Magnetic moments of SrSb2Cr2O8 (R-3)

The starting structure is that of BaNi2P2O8 (R-3), with Ni replaced by Cr, Ba replaced by Sr, and P replaced by Sb.

VASP relaxed the atoms and the lattice in PBE+U, with PBE PAW potentials (O, Cr_pv, Sr_sv, Sb), a 520 eV cutoff, Gaussian smearing of 0.05 eV, U = 3.7 eV on Cr d and 5×5×5 k-points along the computed cell's own vectors. r2SCAN was run once at that geometry, with no U, from the same starting spins. Its potential for Cr has the 3p shell in the core. The spins are collinear and spin–orbit coupling is left out, so no moment has an orbital part. An atom's moment is the part within a sphere round it, so the atoms' moments needn't add up to the cell's. In a test, such moments on V to Ni lay typically 0.2 to 0.4 μB from measured ordered moments. In a test, a search of spin orders like the one below ended with antiparallel spins for three in four known antiferromagnets, and with parallel ones for seven in eight ferromagnets.

Computing times, on virtual CPUs of a shared Intel Xeon server
Method | k-points | Work | Runs | Total CPU time
PBE+U (VASP) | 5×5×5 | 1 cell of 13 atoms, relaxed | 7 | 2.3 h
r2SCAN (VASP) | 5×5×5 | 1 cell of 13 atoms, fixed geometry | 1 | 16 min
A total includes any relaxation, mostly from another method's geometry, and further runs for band edges, spin states, other properties or references, whose cells and meshes can differ.

A machine-learned potential finds that the relaxed structure, once disturbed, distorts and gains about 9 meV per atom or more. The PBE+U formation energy is against the pure elements, each relaxed by the same method but with no U on Cr. It includes the fitted corrections of Wang et al. (2021) that the Materials Project uses: −0.687 eV for each O and −1.999 eV for each Cr. In a test on known compounds, such values lay typically 0.05 eV per atom from measured enthalpies, and over 0.18 in one case of ten. It doesn't show whether the crystal is stable against other compounds.

The crystal is trigonal, R-3 (No. 148, hexagonal axes), with a = 5.342 Å, c = 21.985 Å. These and the sites are of the conventional cell, and the computed one has 13 atoms.

Element | Site | Position | Spin moment in PBE+U (μB) | Spin moment in r2SCAN (μB)
O | 6c | 0, 0, 0.3495 | 0.00 | 0.00
O | 18f | 0.3210, 0.0424, 0.1136 | −0.02 | 0.00
Cr | 6c | 0, 0, 0.1696 | 2.94 | 2.87
Sr | 3a | 0, 0, 0 | 0.00 | 0.00
Sb | 6c | 0, 0, 0.4344 | 0.01 | 0.01

Property | Method and value
Net spin moment of the 13-atom cell | PBE+U gives 6.00 μB, r2SCAN gives 6.00 μB
Formation energy | PBE+U gives −2.096 eV/atom
Volume | PBE+U gives 13.93 Å³ per atom

In PBE+U the state given has parallel spins, and a gap at the computed k-points. Its spins started with sizes of 4 μB on Cr. The crystal was first relaxed from a start with parallel spins, and two other patterns of signs were then tried at that geometry. The first state is the one given. The nearest other had antiparallel spins that cancel, and lay within 1 meV per atom of Cr of it, above or below. So small a difference leaves the true order open. The relaxation kept the symmetry of the atoms and their starting spins. Any distortions of under 0.02 Å were then averaged out.